Relaxed structures: Au2Sn

Films of Au2Sn were cut with (001), (100), (110) or (101) faces. Each has the bulk's composition, and bare surfaces. Indices refer to the conventional cell of the ordered crystal (I4/mmm). On the tetragonal axes of the simpler crystal in which Sn and Au aren't told apart, (001) is of the type {001}, (100) is of the type {100}, (110) is of the type {110} and (101) is of the type {301}. The in-plane lattice was held at the bulk's, and all atoms relaxed.

The (001) surface of Au2Sn (I4/mmm), 12.7 Å film, relaxed in r2SCAN:
9
Lattice="3.7946 0 0 0 3.7946 0 0 0 24.3078" pbc="T T F"
Au 0 0 6.782
Sn 1.897 1.897 7.665
Au 0 0 9.526
Au 1.897 1.897 10.614
Sn 0 0 12.154
Au 1.897 1.897 13.694
Au 0 0 14.782
Sn 1.897 1.897 16.642
Au 0 0 17.526

The (001) surface of Au2Sn (I4/mmm), 12.7 Å film, relaxed in PBEsol:
9
Lattice="3.7011 0 0 0 3.7011 0 0 0 24.3078" pbc="T T F"
Au 0 0 6.693
Sn 1.851 1.851 7.677
Au 0 0 9.473
Au 1.851 1.851 10.627
Sn 0 0 12.154
Au 1.851 1.851 13.68
Au 0 0 14.835
Sn 1.851 1.851 16.631
Au 0 0 17.614

The (100) surface of Au2Sn (I4/mmm), 13.0 Å film, relaxed in r2SCAN:
21
Lattice="8.3721 0 0 0 3.7946 0 0 0 24.1206" pbc="T T F"
Au 1.39 1.897 6.526
Sn 4.186 1.897 6.526
Au 6.982 1.897 6.526
Sn 0 0 8.124
Au 2.801 0 8.316
Au 5.571 0 8.316
Au 1.403 1.897 10.158
Sn 4.186 1.897 10.23
Au 6.97 1.897 10.158
Sn 0 0 12.06
Au 2.775 0 12.06
Au 5.597 0 12.06
Sn 4.186 1.897 13.89
Au 1.403 1.897 13.962
Au 6.97 1.897 13.962
Au 2.801 0 15.804
Au 5.571 0 15.804
Sn 0 0 15.996
Au 1.39 1.897 17.595
Sn 4.186 1.897 17.594
Au 6.982 1.897 17.595

The (100) surface of Au2Sn (I4/mmm), 13.0 Å film, relaxed in PBEsol:
21
Lattice="8.4905 0 0 0 3.7011 0 0 0 24.1206" pbc="T T F"
Sn 4.245 1.851 6.569
Au 1.402 1.851 6.662
Au 7.089 1.851 6.662
Sn 0 0 8.261
Au 2.848 0 8.367
Au 5.643 0 8.367
Au 1.428 1.851 10.199
Sn 4.245 1.851 10.239
Au 7.062 1.851 10.199
Sn 0 0 12.06
Au 2.816 0 12.06
Au 5.674 0 12.06
Au 1.428 1.851 13.922
Sn 4.245 1.851 13.881
Au 7.062 1.851 13.922
Au 2.848 0 15.754
Au 5.643 0 15.754
Sn 0 0 15.859
Au 1.402 1.851 17.458
Au 7.089 1.851 17.458
Sn 4.245 1.851 17.552

The (110) surface of Au2Sn (I4/mmm), 13.1 Å film, relaxed in r2SCAN:
15
Lattice="4.9716 0.0761 0 -2.1451 4.4856 0 0 0 23.4846" pbc="T T F"
Au 3.785 0.811 6.383
Sn 1.413 2.281 6.399
Au -0.959 3.751 6.383
Sn 0 0 9.078
Au 2.596 1.548 9.072
Au 0.23 3.014 9.072
Au 3.773 0.819 11.742
Sn 1.413 2.281 11.742
Au -0.947 3.743 11.742
Sn 0 0 14.407
Au 2.596 1.548 14.413
Au 0.23 3.014 14.413
Au 3.785 0.811 17.102
Sn 1.413 2.281 17.086
Au -0.959 3.751 17.102

The (110) surface of Au2Sn (I4/mmm), 13.1 Å film, relaxed in PBEsol:
15
Lattice="4.9871 -0.0113 0 -2.2303 4.4606 0 0 0 23.4846" pbc="T T F"
Au 3.781 0.736 6.517
Sn 1.378 2.225 6.472
Au -1.024 3.713 6.517
Sn 0 0 9.125
Au 2.576 1.482 9.124
Au 0.181 2.967 9.124
Au 3.769 0.743 11.742
Sn 1.378 2.225 11.742
Au -1.012 3.706 11.742
Sn 0 0 14.359
Au 2.576 1.482 14.361
Au 0.181 2.967 14.361
Au 3.781 0.736 16.968
Sn 1.378 2.225 17.013
Au -1.024 3.713 16.968

The (101) surface of Au2Sn (I4/mmm), 13.6 Å film, relaxed in r2SCAN:
12
Lattice="3.7946 0 0 -1.8973 4.5957 0 0 0 25.4387" pbc="T T F"
Sn 0 3.109 6.593
Au 1.897 1.193 7.282
Au 1.897 3.843 8.629
Au 1.897 1.058 10.032
Sn 0 3.003 10.915
Au 0 0.401 12.219
Au 1.897 2.404 13.219
Sn 0 4.398 14.524
Au 0 1.747 15.407
Au 1.897 3.558 16.81
Au 0 1.613 18.157
Sn 0 4.292 18.846

The (101) surface of Au2Sn (I4/mmm), 13.6 Å film, relaxed in PBEsol:
12
Lattice="3.7011 0 0 -1.8505 4.631 0 0 0 25.4387" pbc="T T F"
Sn 0 3.129 6.665
Au 1.851 1.193 7.366
Au 1.851 3.904 8.7
Au 1.851 1.093 10.09
Sn 0 3.066 10.938
Au 0 0.413 12.243
Au 1.851 2.414 13.196
Sn 0 4.392 14.501
Au 0 1.734 15.348
Au 1.851 3.554 16.739
Au 0 1.634 18.073
Sn 0 4.329 18.774
